Relaxed structures: Co2Al2Si

A uniaxial stress strained Co2Al2Si along [0001]. Positive strain is tensile. Indices refer to the conventional cell of the ordered crystal (P-3m1). The atoms and the rest of the lattice relaxed, so that the only stress is the imposed one.

Co2Al2Si (P-3m1), relaxed in LDA (VASP):
{"group": "P-3m1", "cell": {"a": 3.831, "c": 4.87}, "sites": [["Al", "2d", "1/3", "2/3", 0.644], ["Co", "2d", "1/3", "2/3", 0.1384], ["Si", "1a", 0, 0, 0]]}

Co2Al2Si (P-3m1), relaxed in vdW-DF3-opt2 (Quantum ESPRESSO):
{"group": "P-3m1", "cell": {"a": 3.867, "c": 4.929}, "sites": [["Al", "2d", "1/3", "2/3", 0.644], ["Co", "2d", "1/3", "2/3", 0.1391], ["Si", "1a", 0, 0, 0]]}

Co2Al2Si (P-3m1), -2% uniaxial strain along [0001], relaxed in r2SCAN (our DFT code):
{"group": "P-3m1", "cell": {"a": 3.876, "c": 4.808}, "sites": [["Al", "2d", "1/3", "2/3", 0.6434], ["Co", "2d", "1/3", "2/3", 0.1383], ["Si", "1a", 0, 0, 0]]}

Co2Al2Si (P-3m1), -2% uniaxial strain along [0001], relaxed in PBEsol (our DFT code):
{"group": "P-3m1", "cell": {"a": 3.872, "c": 4.81}, "sites": [["Al", "2d", "1/3", "2/3", 0.6426], ["Co", "2d", "1/3", "2/3", 0.1379], ["Si", "1a", 0, 0, 0]]}

Co2Al2Si (P-3m1), -2% uniaxial strain along [0001], relaxed in LDA (VASP):
{"group": "P-3m1", "cell": {"a": 3.847, "c": 4.773}, "sites": [["Al", "2d", "1/3", "2/3", 0.6431], ["Co", "2d", "1/3", "2/3", 0.1385], ["Si", "1a", 0, 0, 0]]}

Co2Al2Si (P-3m1), -2% uniaxial strain along [0001], relaxed in vdW-DF3-opt2 (Quantum ESPRESSO):
{"group": "P-3m1", "cell": {"a": 3.883, "c": 4.83}, "sites": [["Al", "2d", "1/3", "2/3", 0.6431], ["Co", "2d", "1/3", "2/3", 0.1391], ["Si", "1a", 0, 0, 0]]}

Co2Al2Si (P-3m1), -2% uniaxial strain along [0001], relaxed in r2SCAN+rVV10 (our DFT code):
{"group": "P-3m1", "cell": {"a": 3.87, "c": 4.799}, "sites": [["Al", "2d", "1/3", "2/3", 0.6433], ["Co", "2d", "1/3", "2/3", 0.1383], ["Si", "1a", 0, 0, 0]]}

Co2Al2Si (P-3m1), -2% uniaxial strain along [0001], relaxed in HSE06 (our DFT code):
{"group": "P-3m1", "cell": {"a": 3.854, "c": 4.802}, "sites": [["Al", "2d", "1/3", "2/3", 0.6451], ["Co", "2d", "1/3", "2/3", 0.138], ["Si", "1a", 0, 0, 0]]}

Co2Al2Si (P-3m1), -2% uniaxial strain along [0001], relaxed in HISS (our DFT code):
{"group": "P-3m1", "cell": {"a": 3.829, "c": 4.781}, "sites": [["Al", "2d", "1/3", "2/3", 0.6466], ["Co", "2d", "1/3", "2/3", 0.138], ["Si", "1a", 0, 0, 0]]}

Co2Al2Si (P-3m1), -1% uniaxial strain along [0001], relaxed in r2SCAN (our DFT code):
{"group": "P-3m1", "cell": {"a": 3.869, "c": 4.857}, "sites": [["Al", "2d", "1/3", "2/3", 0.6439], ["Co", "2d", "1/3", "2/3", 0.1382], ["Si", "1a", 0, 0, 0]]}

Co2Al2Si (P-3m1), -1% uniaxial strain along [0001], relaxed in PBEsol (our DFT code):
{"group": "P-3m1", "cell": {"a": 3.864, "c": 4.859}, "sites": [["Al", "2d", "1/3", "2/3", 0.6431], ["Co", "2d", "1/3", "2/3", 0.1378], ["Si", "1a", 0, 0, 0]]}

Co2Al2Si (P-3m1), -1% uniaxial strain along [0001], relaxed in LDA (VASP):
{"group": "P-3m1", "cell": {"a": 3.839, "c": 4.821}, "sites": [["Al", "2d", "1/3", "2/3", 0.6435], ["Co", "2d", "1/3", "2/3", 0.1385], ["Si", "1a", 0, 0, 0]]}

Co2Al2Si (P-3m1), -1% uniaxial strain along [0001], relaxed in vdW-DF3-opt2 (Quantum ESPRESSO):
{"group": "P-3m1", "cell": {"a": 3.875, "c": 4.879}, "sites": [["Al", "2d", "1/3", "2/3", 0.6435], ["Co", "2d", "1/3", "2/3", 0.1391], ["Si", "1a", 0, 0, 0]]}

Co2Al2Si (P-3m1), -1% uniaxial strain along [0001], relaxed in r2SCAN+rVV10 (our DFT code):
{"group": "P-3m1", "cell": {"a": 3.862, "c": 4.848}, "sites": [["Al", "2d", "1/3", "2/3", 0.6438], ["Co", "2d", "1/3", "2/3", 0.1382], ["Si", "1a", 0, 0, 0]]}

Co2Al2Si (P-3m1), -1% uniaxial strain along [0001], relaxed in HSE06 (our DFT code):
{"group": "P-3m1", "cell": {"a": 3.845, "c": 4.851}, "sites": [["Al", "2d", "1/3", "2/3", 0.6456], ["Co", "2d", "1/3", "2/3", 0.1379], ["Si", "1a", 0, 0, 0]]}

Co2Al2Si (P-3m1), -1% uniaxial strain along [0001], relaxed in HISS (our DFT code):
{"group": "P-3m1", "cell": {"a": 3.82, "c": 4.83}, "sites": [["Al", "2d", "1/3", "2/3", 0.6472], ["Co", "2d", "1/3", "2/3", 0.1378], ["Si", "1a", 0, 0, 0]]}

Co2Al2Si (P-3m1), +1% uniaxial strain along [0001], relaxed in r2SCAN (our DFT code):
{"group": "P-3m1", "cell": {"a": 3.853, "c": 4.955}, "sites": [["Al", "2d", "1/3", "2/3", 0.6449], ["Co", "2d", "1/3", "2/3", 0.138], ["Si", "1a", 0, 0, 0]]}

Co2Al2Si (P-3m1), +1% uniaxial strain along [0001], relaxed in PBEsol (our DFT code):
{"group": "P-3m1", "cell": {"a": 3.848, "c": 4.957}, "sites": [["Al", "2d", "1/3", "2/3", 0.6441], ["Co", "2d", "1/3", "2/3", 0.1377], ["Si", "1a", 0, 0, 0]]}

Co2Al2Si (P-3m1), +1% uniaxial strain along [0001], relaxed in LDA (VASP):
{"group": "P-3m1", "cell": {"a": 3.822, "c": 4.919}, "sites": [["Al", "2d", "1/3", "2/3", 0.6445], ["Co", "2d", "1/3", "2/3", 0.1384], ["Si", "1a", 0, 0, 0]]}

Co2Al2Si (P-3m1), +1% uniaxial strain along [0001], relaxed in vdW-DF3-opt2 (Quantum ESPRESSO):
{"group": "P-3m1", "cell": {"a": 3.859, "c": 4.978}, "sites": [["Al", "2d", "1/3", "2/3", 0.6444], ["Co", "2d", "1/3", "2/3", 0.1387], ["Si", "1a", 0, 0, 0]]}

Co2Al2Si (P-3m1), +1% uniaxial strain along [0001], relaxed in r2SCAN+rVV10 (our DFT code):
{"group": "P-3m1", "cell": {"a": 3.847, "c": 4.946}, "sites": [["Al", "2d", "1/3", "2/3", 0.6448], ["Co", "2d", "1/3", "2/3", 0.138], ["Si", "1a", 0, 0, 0]]}

Co2Al2Si (P-3m1), +1% uniaxial strain along [0001], relaxed in HSE06 (our DFT code):
{"group": "P-3m1", "cell": {"a": 3.827, "c": 4.949}, "sites": [["Al", "2d", "1/3", "2/3", 0.6468], ["Co", "2d", "1/3", "2/3", 0.1377], ["Si", "1a", 0, 0, 0]]}

Co2Al2Si (P-3m1), +1% uniaxial strain along [0001], relaxed in HISS (our DFT code):
{"group": "P-3m1", "cell": {"a": 3.803, "c": 4.927}, "sites": [["Al", "2d", "1/3", "2/3", 0.6485], ["Co", "2d", "1/3", "2/3", 0.1373], ["Si", "1a", 0, 0, 0]]}

Co2Al2Si (P-3m1), +2% uniaxial strain along [0001], relaxed in r2SCAN (our DFT code):
{"group": "P-3m1", "cell": {"a": 3.845, "c": 5.004}, "sites": [["Al", "2d", "1/3", "2/3", 0.6455], ["Co", "2d", "1/3", "2/3", 0.1378], ["Si", "1a", 0, 0, 0]]}

Co2Al2Si (P-3m1), +2% uniaxial strain along [0001], relaxed in PBEsol (our DFT code):
{"group": "P-3m1", "cell": {"a": 3.84, "c": 5.006}, "sites": [["Al", "2d", "1/3", "2/3", 0.6446], ["Co", "2d", "1/3", "2/3", 0.1376], ["Si", "1a", 0, 0, 0]]}

Co2Al2Si (P-3m1), +2% uniaxial strain along [0001], relaxed in LDA (VASP):
{"group": "P-3m1", "cell": {"a": 3.814, "c": 4.967}, "sites": [["Al", "2d", "1/3", "2/3", 0.645], ["Co", "2d", "1/3", "2/3", 0.1383], ["Si", "1a", 0, 0, 0]]}

Co2Al2Si (P-3m1), +2% uniaxial strain along [0001], relaxed in vdW-DF3-opt2 (Quantum ESPRESSO):
{"group": "P-3m1", "cell": {"a": 3.851, "c": 5.027}, "sites": [["Al", "2d", "1/3", "2/3", 0.6449], ["Co", "2d", "1/3", "2/3", 0.1386], ["Si", "1a", 0, 0, 0]]}

Co2Al2Si (P-3m1), +2% uniaxial strain along [0001], relaxed in r2SCAN+rVV10 (our DFT code):
{"group": "P-3m1", "cell": {"a": 3.839, "c": 4.995}, "sites": [["Al", "2d", "1/3", "2/3", 0.6453], ["Co", "2d", "1/3", "2/3", 0.1379], ["Si", "1a", 0, 0, 0]]}

Co2Al2Si (P-3m1), +2% uniaxial strain along [0001], relaxed in HSE06 (our DFT code):
{"group": "P-3m1", "cell": {"a": 3.819, "c": 4.998}, "sites": [["Al", "2d", "1/3", "2/3", 0.6474], ["Co", "2d", "1/3", "2/3", 0.1375], ["Si", "1a", 0, 0, 0]]}

Co2Al2Si (P-3m1), +2% uniaxial strain along [0001], relaxed in HISS (our DFT code):
{"group": "P-3m1", "cell": {"a": 3.794, "c": 4.976}, "sites": [["Al", "2d", "1/3", "2/3", 0.6491], ["Co", "2d", "1/3", "2/3", 0.1371], ["Si", "1a", 0, 0, 0]]}

Co2Al2Si (P-3m1), +2% uniaxial strain along [0001], other dimensions held, relaxed in r2SCAN (our DFT code):
{"group": "P-3m1", "cell": {"a": 3.861, "c": 5.004}, "sites": [["Al", "2d", "1/3", "2/3", 0.6455], ["Co", "2d", "1/3", "2/3", 0.1376], ["Si", "1a", 0, 0, 0]]}

Co2Al2Si (P-3m1), +2% uniaxial strain along [0001], other dimensions held, relaxed in PBEsol (our DFT code):
{"group": "P-3m1", "cell": {"a": 3.856, "c": 5.006}, "sites": [["Al", "2d", "1/3", "2/3", 0.6446], ["Co", "2d", "1/3", "2/3", 0.1373], ["Si", "1a", 0, 0, 0]]}

Co2Al2Si (P-3m1), +2% uniaxial strain along [0001], other dimensions held, relaxed in LDA (VASP):
{"group": "P-3m1", "cell": {"a": 3.831, "c": 4.967}, "sites": [["Al", "2d", "1/3", "2/3", 0.645], ["Co", "2d", "1/3", "2/3", 0.1379], ["Si", "1a", 0, 0, 0]]}

Co2Al2Si (P-3m1), +2% uniaxial strain along [0001], other dimensions held, relaxed in vdW-DF3-opt2 (Quantum ESPRESSO):
{"group": "P-3m1", "cell": {"a": 3.867, "c": 5.027}, "sites": [["Al", "2d", "1/3", "2/3", 0.6449], ["Co", "2d", "1/3", "2/3", 0.1382], ["Si", "1a", 0, 0, 0]]}

Co2Al2Si (P-3m1), +2% uniaxial strain along [0001], other dimensions held, relaxed in r2SCAN+rVV10 (our DFT code):
{"group": "P-3m1", "cell": {"a": 3.855, "c": 4.995}, "sites": [["Al", "2d", "1/3", "2/3", 0.6453], ["Co", "2d", "1/3", "2/3", 0.1376], ["Si", "1a", 0, 0, 0]]}

Co2Al2Si (P-3m1), +2% uniaxial strain along [0001], other dimensions held, relaxed in HSE06 (our DFT code):
{"group": "P-3m1", "cell": {"a": 3.836, "c": 4.998}, "sites": [["Al", "2d", "1/3", "2/3", 0.6475], ["Co", "2d", "1/3", "2/3", 0.1371], ["Si", "1a", 0, 0, 0]]}

Co2Al2Si (P-3m1), +2% uniaxial strain along [0001], other dimensions held, relaxed in HISS (our DFT code):
{"group": "P-3m1", "cell": {"a": 3.811, "c": 4.976}, "sites": [["Al", "2d", "1/3", "2/3", 0.6493], ["Co", "2d", "1/3", "2/3", 0.1367], ["Si", "1a", 0, 0, 0]]}
